Crystal record: TaNbAs2P2 (Pc)

This crystal was derived from NbAsP (Cm; itself made from NbAs2 by substitution) by making a 2 + 2 superlattice of Nb and Ta (010) planes (on the ordered crystal's own axes).

How was it computed?
We optimised the atoms and lattice with plane-wave r2SCAN in our DFT code, keeping the symmetry. For comparison we relaxed it with PBEsol (VASP), the machine-learned potential PET-OMAD-S and the hybrid HSE06 (our DFT code).

Computing times, on virtual CPUs of a shared AMD EPYC server
Method | k-points | One run
r2SCAN (our DFT code) | 3×3×3 | 90 s on 2 CPUs
r2SCAN (GPAW) | 3×3×3 | not given
PBEsol (VASP) | 3×3×3 | not given
r2SCAN+SOC (our DFT code) | 3×3×3 | 2.9 min on 4 CPUs
HSE06 (our DFT code) | 3×3×3 | 1.9 min on 4 CPUs
HISS (our DFT code) | 3×3×3 | 2.2 min on 4 CPUs
PET-OMAD-S | n/a | under 1 s on 1 CPU
One run is the wall time to compute the 24-atom cell from scratch, at fixed geometry with those k-points, plus any analysis of its bands, orbitals and charges, which differs between methods. Semilocal runs correct the energies, forces and stresses of HSE06 (our DFT code) and HISS (our DFT code) for a coarse k-mesh, and a single run's time leaves them out.

The formation energy's elemental references include orthorhombic P.

Where are the atoms?
data_TaNbAs2P2
_symmetry_space_group_name_H-M 'Pc'
_symmetry_Int_Tables_number 7
_cell_length_a 7.68
_cell_length_b 6.713
_cell_length_c 9.131
_cell_angle_alpha 90
_cell_angle_beta 119.56
_cell_angle_gamma 90
loop_
_atom_site_label
_atom_site_fract_x
_atom_site_fract_y
_atom_site_fract_z
P1 0.4729 0.3761 0.3555
P2 0.4715 0.1261 0.8553
P3 0.1016 0.6247 0.4087
P4 0.1017 0.1253 0.4101
As1 0.5255 0.6242 0.129
As2 0.5261 0.1259 0.1296
As3 0.8963 0.3747 0.0998
As4 0.8956 0.1248 0.599
Ta1 0.8037 0.3751 0.3444
Nb1 0.8032 0.125 0.8442
Ta2 0.2011 0.6249 0.1622
Nb2 0.2008 0.125 0.1622

What does the calculation predict?
Method | Formation energy (eV/atom) | Volume per atom (Å³) | Bulk modulus (GPa)
r2SCAN | −0.655 | 17.06 | n/a
PBEsol | −0.653 | 16.64 | n/a
PET-OMAD-S | −0.652 | 16.66 | 141
HSE06 | −0.723 | 16.76 | n/a

It has no band gap in r2SCAN.

What is known of its stability?
At 0 K, PET-OMAD-S finds no imaginary vibration in a supercell of 48 atoms.